W4SeS2Te5 (Cm)

W4SeS2Te5 was derived from Mo4Se3Te5 (Cm; itself made from MoTe2 by substitution) by replacing Mo by W, then replacing 66.7% of the Se by S in an ordered pattern.

How was it computed?
VASP relaxed the cell in r2SCAN+rVV10, with PBE PAW potentials (S, Se, Te, W_sv), a 450 eV cutoff, Gaussian smearing of 0.02 eV. That geometry also served for the hybrid HSE06 (VASP). A copy was also relaxed with rev-vdW-DF2 (VASP).

Computing times, on virtual CPUs of a shared Intel Xeon server
Method | k-points | One run
r2SCAN+rVV10 (VASP) | 7×5×7 | 4 min on 8 CPUs
rev-vdW-DF2 (VASP) | 7×5×7 | 2.5 min on 8 CPUs
HSE06 (VASP) | 4×3×4 | 30 min on 16 CPUs
One run is the wall time to compute the 12-atom cell from scratch, at fixed geometry with those k-points, plus any analysis of its bands, orbitals and charges, which differs between methods.

Spin-orbit coupling is left out of the properties listed below, though the crystal holds Te and W. The formation energy's elemental references include the S8 molecule.

What does the calculation predict?
Method | Band gap (eV) | Formation energy (eV/atom) | Volume per atom (Å³) | Harmonic-mean electron mass (m_e)
r2SCAN+rVV10 | 0.82 | −0.338 | 23.54 | 0.480
HSE06 | 1.15 | n/a | n/a | n/a
rev-vdW-DF2 | 0.72 | −0.314 | 23.26 | 0.473

In r2SCAN+rVV10 the gap is indirect; the valence edge is mainly W d; the conduction edge is mainly W d.

Where are the atoms?
The crystal is monoclinic (Cm). Its primitive cell in POSCAR format:
W4SeS2Te5
1.0
0 3.4181 0
-1.2536 0 5.7712
13.0878 -1.709 5.6858
Se S W Te
1 2 4 5
Direct
0.315 0.3392 0.6301
0.6805 0.6666 0.361
0.4288 0.2302 0.8576
0.6288 0.0394 0.2575
0.3751 0.9619 0.7503
0.1281 0.5617 0.2562
0.8754 0.4298 0.7508
0.8107 0.8366 0.6213
0.0637 0.2784 0.1274
0.1941 0.1581 0.3882
0.94 0.7163 0.88
0.5598 0.7819 0.1196